Relaxed structures: SnSi15

One point defect at a time was put into SnSi15: Si vacancy (site 2 of 15); Si vacancy (site 8 of 15); Si vacancy (site 11 of 15). The perfect cell has 64 atoms. Its lattice was held, and the atoms relaxed.

A neutral Si vacancy (site 2 of 15) in SnSi15 (P3m1), 64-atom cell, relaxed in r2SCAN:
63
Lattice="3.8779 -6.7168 0 -7.7559 0 0 0 0 -25.734" pbc="T T T"
Si -5.799 -0.998 -25.564
Si -1.954 -0.998 -25.564
Si -3.876 -4.393 -25.531
Si 0.002 -4.274 -25.373
Sn -5.941 -1.143 -22.972
Sn -1.812 -1.143 -22.972
Sn -3.876 -4.486 -22.939
Sn 0.002 -3.779 -22.567
Si -1.849 -5.548 -21.893
Si 1.852 -5.548 -21.893
Si -3.876 -2.221 -21.909
Si 0.002 -2.508 -19.721
Si -1.959 -5.731 -19.554
Si 1.962 -5.731 -19.554
Si -3.876 -2.337 -19.568
Si -5.877 -1.287 -18.86
Si -1.876 -1.287 -18.86
Si -3.876 -4.581 -18.782
Si 0.002 -4.652 -18.747
Si -5.836 -1.225 -16.453
Si -1.916 -1.225 -16.453
Si -3.876 -4.559 -16.408
Si 0.002 -4.588 -16.384
Si -3.876 -2.312 -15.653
Si -1.948 -5.702 -15.633
Si 1.951 -5.702 -15.633
Si 0.002 -2.34 -15.624
Si -3.876 -2.283 -13.264
Si -1.941 -5.658 -13.25
Si 1.945 -5.658 -13.25
Si 0.002 -2.294 -13.245
Si -3.876 -4.522 -12.469
Si 0.002 -4.533 -12.464
Si -5.815 -1.172 -12.456
Si -1.937 -1.172 -12.456
Si -3.876 -4.488 -10.084
Si 0.002 -4.492 -10.081
Si -5.814 -1.134 -10.075
Si -1.939 -1.134 -10.075
Si -1.939 -5.606 -9.292
Si 1.942 -5.606 -9.292
Si -3.876 -2.249 -9.281
Si 0.002 -2.248 -9.286
Si -1.938 -5.568 -6.91
Si 1.941 -5.568 -6.91
Si -3.876 -2.214 -6.896
Si 0.002 -2.207 -6.902
Si -3.876 -4.453 -6.108
Si 0.002 -4.445 -6.123
Si -5.813 -1.082 -6.112
Si -1.939 -1.082 -6.112
Si -3.876 -4.424 -3.723
Si 0.002 -4.404 -3.745
Si -5.809 -1.041 -3.728
Si -1.944 -1.041 -3.728
Si -3.876 -2.182 -2.955
Si 0.002 -2.162 -2.968
Si -1.921 -5.513 -2.92
Si 1.924 -5.513 -2.92
Si -3.876 -2.152 -0.576
Si 0.002 -2.107 -0.596
Si -1.89 -5.452 -0.518
Si 1.893 -5.452 -0.518

A neutral Si vacancy (site 2 of 15) in SnSi15 (P3m1), 64-atom cell, relaxed in PBEsol:
63
Lattice="3.8681 -6.6998 0 -7.7363 0 0 0 0 -25.6461" pbc="T T T"
Si -5.791 -1.003 -25.464
Si -1.942 -1.003 -25.464
Si -3.867 -4.388 -25.439
Si 0.002 -4.274 -25.272
Sn -3.867 -4.447 -22.851
Sn -6.011 -1.164 -22.876
Sn -1.722 -1.164 -22.876
Sn 0.002 -3.775 -22.503
Si -1.835 -5.544 -21.818
Si 1.838 -5.544 -21.818
Si -3.867 -2.158 -21.842
Si 0.002 -2.492 -19.716
Si -1.949 -5.717 -19.483
Si 1.952 -5.717 -19.483
Si -3.867 -2.321 -19.506
Si -5.874 -1.289 -18.805
Si -1.859 -1.289 -18.805
Si -3.867 -4.563 -18.729
Si 0.002 -4.621 -18.694
Si -3.867 -4.54 -16.358
Si -5.824 -1.218 -16.406
Si -1.909 -1.218 -16.406
Si 0.002 -4.568 -16.333
Si -1.943 -5.684 -15.589
Si 1.946 -5.684 -15.589
Si -3.867 -2.298 -15.607
Si 0.002 -2.328 -15.571
Si -1.937 -5.642 -13.21
Si 1.94 -5.642 -13.21
Si -3.867 -2.273 -13.223
Si 0.002 -2.286 -13.199
Si -3.867 -4.508 -12.433
Si 0.002 -4.521 -12.426
Si -5.8 -1.167 -12.415
Si -1.933 -1.167 -12.415
Si -3.867 -4.475 -10.052
Si 0.002 -4.48 -10.048
Si -5.798 -1.131 -10.04
Si -1.935 -1.131 -10.04
Si -1.935 -5.591 -9.261
Si 1.938 -5.591 -9.261
Si 0.002 -2.243 -9.254
Si -3.867 -2.244 -9.247
Si -1.935 -5.556 -6.884
Si 1.938 -5.556 -6.884
Si -3.867 -2.211 -6.866
Si 0.002 -2.202 -6.875
Si -3.867 -4.444 -6.081
Si 0.002 -4.438 -6.104
Si -5.798 -1.081 -6.087
Si -1.935 -1.081 -6.087
Si -3.867 -4.415 -3.7
Si 0.002 -4.4 -3.732
Si -5.793 -1.04 -3.706
Si -1.94 -1.04 -3.706
Si 0.002 -2.165 -2.959
Si -1.916 -5.502 -2.903
Si 1.919 -5.502 -2.903
Si -3.867 -2.178 -2.934
Si -3.867 -2.15 -0.557
Si 0.002 -2.114 -0.593
Si -1.882 -5.445 -0.507
Si 1.885 -5.445 -0.507

A neutral Si vacancy (site 8 of 15) in SnSi15 (P3m1), 64-atom cell, relaxed in r2SCAN (doubtful: the cells may differ in a second way, such as a distortion that only some of them made, so their differences needn't come from the stated change):
{"group": "P3m1", "cell": {"a": 7.756, "c": 25.734}, "sites": [["Si", "1a", 0, 0, 0.1458], ["Si", "1a", 0, 0, 0.238], ["Si", "1a", 0, 0, 0.4018], ["Si", "1a", 0, 0, 0.6333], ["Si", "1a", 0, 0, 0.7264], ["Si", "1a", 0, 0, 0.9931], ["Si", "1c", "2/3", "1/3", 0.023], ["Si", "1c", "2/3", "1/3", 0.1155], ["Si", "1c", "2/3", "1/3", 0.2677], ["Si", "1c", "2/3", "1/3", 0.3596], ["Si", "1c", "2/3", "1/3", 0.5139], ["Si", "1c", "2/3", "1/3", 0.6057], ["Si", "1c", "2/3", "1/3", 0.7591], ["Si", "1c", "2/3", "1/3", 0.8502], ["Si", "3d", 0.0001, 0.5001, 0.993], ["Si", "3d", 0.0002, 0.5001, 0.1461], ["Si", "3d", 0.0012, 0.5006, 0.2385], ["Si", "3d", 0.0015, 0.5008, 0.3885], ["Si", "3d", 0.1612, 0.3224, 0.362], ["Si", "3d", 0.1658, 0.3317, 0.2693], ["Si", "3d", 0.1662, 0.3325, 0.758], ["Si", "3d", 0.1663, 0.3326, 0.8493], ["Si", "3d", 0.1667, 0.3335, 0.0231], ["Si", "3d", 0.1667, 0.3335, 0.1154], ["Si", "3d", 0.1687, 0.3373, 0.6043], ["Si", "3d", 0.1807, 0.3615, 0.5132], ["Si", "3d", 0.5002, 0.0004, 0.6361], ["Si", "3d", 0.5005, 0.001, 0.7283], ["Si", "3d", 0.503, 0.006, 0.4798], ["Sn", "1a", 0, 0, 0.8923], ["Sn", "3d", 0.0008, 0.5004, 0.8921]]}

A neutral Si vacancy (site 8 of 15) in SnSi15 (P3m1), 64-atom cell, relaxed in PBEsol (doubtful: the cells may differ in a second way, such as a distortion that only some of them made, so their differences needn't come from the stated change):
{"group": "P3m1", "cell": {"a": 7.736, "c": 25.646}, "sites": [["Si", "1a", 0, 0, 0.1464], ["Si", "1a", 0, 0, 0.2387], ["Si", "1a", 0, 0, 0.4058], ["Si", "1a", 0, 0, 0.6334], ["Si", "1a", 0, 0, 0.7261], ["Si", "1a", 0, 0, 0.9936], ["Si", "1c", "2/3", "1/3", 0.0239], ["Si", "1c", "2/3", "1/3", 0.1167], ["Si", "1c", "2/3", "1/3", 0.2684], ["Si", "1c", "2/3", "1/3", 0.3604], ["Si", "1c", "2/3", "1/3", 0.5126], ["Si", "1c", "2/3", "1/3", 0.6046], ["Si", "1c", "2/3", "1/3", 0.7573], ["Si", "1c", "2/3", "1/3", 0.8487], ["Si", "3d", 0.0005, 0.5002, 0.1472], ["Si", "3d", 0.0008, 0.5004, 0.6339], ["Si", "3d", 0.0009, 0.5005, 0.3896], ["Si", "3d", 0.0016, 0.5008, 0.2399], ["Si", "3d", 0.1608, 0.3216, 0.3637], ["Si", "3d", 0.1653, 0.3306, 0.2708], ["Si", "3d", 0.1663, 0.3327, 0.5098], ["Si", "3d", 0.1666, 0.3332, 0.7569], ["Si", "3d", 0.1666, 0.3332, 0.8485], ["Si", "3d", 0.1668, 0.3336, 0.0237], ["Si", "3d", 0.1669, 0.3337, 0.1162], ["Si", "3d", 0.1671, 0.3342, 0.6021], ["Si", "3d", 0.5001, 0.0001, 0.9935], ["Si", "3d", 0.5003, 0.0006, 0.7265], ["Si", "3d", 0.5012, 0.0024, 0.4811], ["Sn", "1a", 0, 0, 0.8926], ["Sn", "3d", 0.0001, 0.5001, 0.8926]]}

A neutral Si vacancy (site 11 of 15) in SnSi15 (P3m1), 64-atom cell, relaxed in r2SCAN (doubtful: the cells may differ in a second way, such as a distortion that only some of them made, so their differences needn't come from the stated change):
63
Lattice="3.8779 -6.7168 0 -7.7559 0 0 0 0 -25.734" pbc="T T T"
Si -3.805 -4.514 -25.562
Si 0.11 -4.535 -25.588
Si -5.708 -1.179 -25.588
Si -1.811 -1.188 -25.559
Sn -3.864 -4.48 -22.967
Sn 0.04 -4.495 -22.982
Sn -5.778 -1.138 -22.982
Sn -1.889 -1.143 -22.963
Si -1.918 -5.604 -21.895
Si 1.963 -5.616 -21.867
Si 0.045 -2.259 -21.869
Si -3.845 -2.243 -21.867
Si -1.963 -5.578 -19.535
Si 1.917 -5.578 -19.515
Si -3.901 -2.222 -19.515
Si -0.021 -2.221 -19.517
Si -3.902 -4.458 -18.726
Si -0.032 -4.459 -18.737
Si -5.845 -1.093 -18.737
Si -1.969 -1.097 -18.73
Si -0.076 -4.432 -16.358
Si -5.89 -1.069 -16.358
Si -3.944 -4.434 -16.339
Si -2.016 -1.07 -16.349
Si 1.855 -5.541 -15.56
Si -3.964 -2.186 -15.56
Si -0.077 -2.189 -15.575
Si -2.006 -5.553 -15.543
Si -2.035 -5.537 -13.151
Si 1.806 -5.51 -13.178
Si -4.015 -2.159 -13.178
Si -0.125 -2.162 -13.202
Si -3.991 -4.407 -12.441
Si -2.064 -1.042 -12.426
Si -0.122 -4.362 -12.34
Si -5.974 -1.064 -12.34
Si -4.023 -4.389 -10.084
Si -2.142 -0.997 -10.062
Si -0.17 -4.267 -9.925
Si -6.08 -1.069 -9.925
Si -2.08 -5.511 -9.321
Si 1.78 -5.465 -9.3
Si -4.067 -2.16 -9.3
Si -0.324 -2.046 -8.936
Si 2.026 -5.722 -6.98
Si -2.065 -5.519 -6.998
Si -3.722 -2.244 -6.98
Si -1.553 -1.337 -6.575
Si -3.924 -4.446 -6.101
Si -0.012 -5.306 -5.918
Si -5.101 -0.686 -5.918
Si -1.71 -1.246 -4.016
Si 0.117 -4.618 -3.707
Si -3.789 -4.524 -3.743
Si -5.632 -1.143 -3.707
Si 0.169 -2.331 -3.071
Si 2.078 -5.751 -3.026
Si -3.671 -2.274 -3.026
Si -1.855 -5.64 -2.908
Si 0.118 -2.302 -0.663
Si 2.049 -5.688 -0.631
Si -1.861 -5.637 -0.552
Si -3.74 -2.281 -0.631

A neutral Si vacancy (site 11 of 15) in SnSi15 (P3m1), 64-atom cell, relaxed in PBEsol (doubtful: the cells may differ in a second way, such as a distortion that only some of them made, so their differences needn't come from the stated change):
63
Lattice="3.8681 -6.6998 0 -7.7363 0 0 0 0 -25.6461" pbc="T T T"
Si -3.8 -4.501 -25.495
Si 0.113 -4.524 -25.523
Si -5.692 -1.178 -25.523
Si -1.803 -1.187 -25.48
Sn -3.866 -4.462 -22.908
Sn 0.038 -4.487 -22.926
Sn -5.761 -1.131 -22.926
Sn -1.877 -1.144 -22.895
Si -1.923 -5.584 -21.815
Si 1.954 -5.604 -21.78
Si 0.054 -2.259 -21.782
Si -3.835 -2.232 -21.78
Si -1.961 -5.563 -19.46
Si 1.911 -5.561 -19.434
Si -3.894 -2.216 -19.434
Si -0.025 -2.214 -19.437
Si -0.034 -4.448 -18.665
Si -5.831 -1.089 -18.665
Si -1.967 -1.092 -18.657
Si -3.893 -4.447 -18.648
Si -3.935 -4.423 -16.266
Si -0.078 -4.422 -16.293
Si -5.875 -1.063 -16.293
Si -2.014 -1.065 -16.282
Si -2.001 -5.539 -15.473
Si 1.849 -5.527 -15.496
Si -3.954 -2.18 -15.496
Si -0.077 -2.183 -15.52
Si -0.123 -2.157 -13.155
Si -2.023 -5.526 -13.085
Si 1.798 -5.495 -13.119
Si -4.007 -2.151 -13.119
Si -3.98 -4.397 -12.4
Si -2.055 -1.041 -12.378
Si -0.119 -4.347 -12.283
Si -5.961 -1.065 -12.283
Si -4.014 -4.377 -10.049
Si -2.139 -0.993 -10.019
Si -0.171 -4.239 -9.876
Si -6.08 -1.074 -9.876
Si -2.074 -5.497 -9.301
Si 1.773 -5.447 -9.271
Si -4.062 -2.154 -9.271
Si -0.331 -2.037 -8.867
Si 2.035 -5.725 -6.959
Si -2.061 -5.505 -6.981
Si -3.69 -2.242 -6.959
Si -1.513 -1.355 -6.581
Si -3.915 -4.434 -6.08
Si -0.001 -5.296 -5.903
Si -5.08 -0.693 -5.903
Si -1.716 -1.237 -4.044
Si 0.118 -4.6 -3.695
Si -3.78 -4.512 -3.73
Si -5.623 -1.144 -3.695
Si 0.152 -2.316 -3.077
Si 2.07 -5.744 -3.033
Si -3.656 -2.262 -3.033
Si -1.853 -5.625 -2.91
Si 0.115 -2.294 -0.679
Si 2.044 -5.678 -0.645
Si -1.858 -5.622 -0.559
Si -3.726 -2.273 -0.645
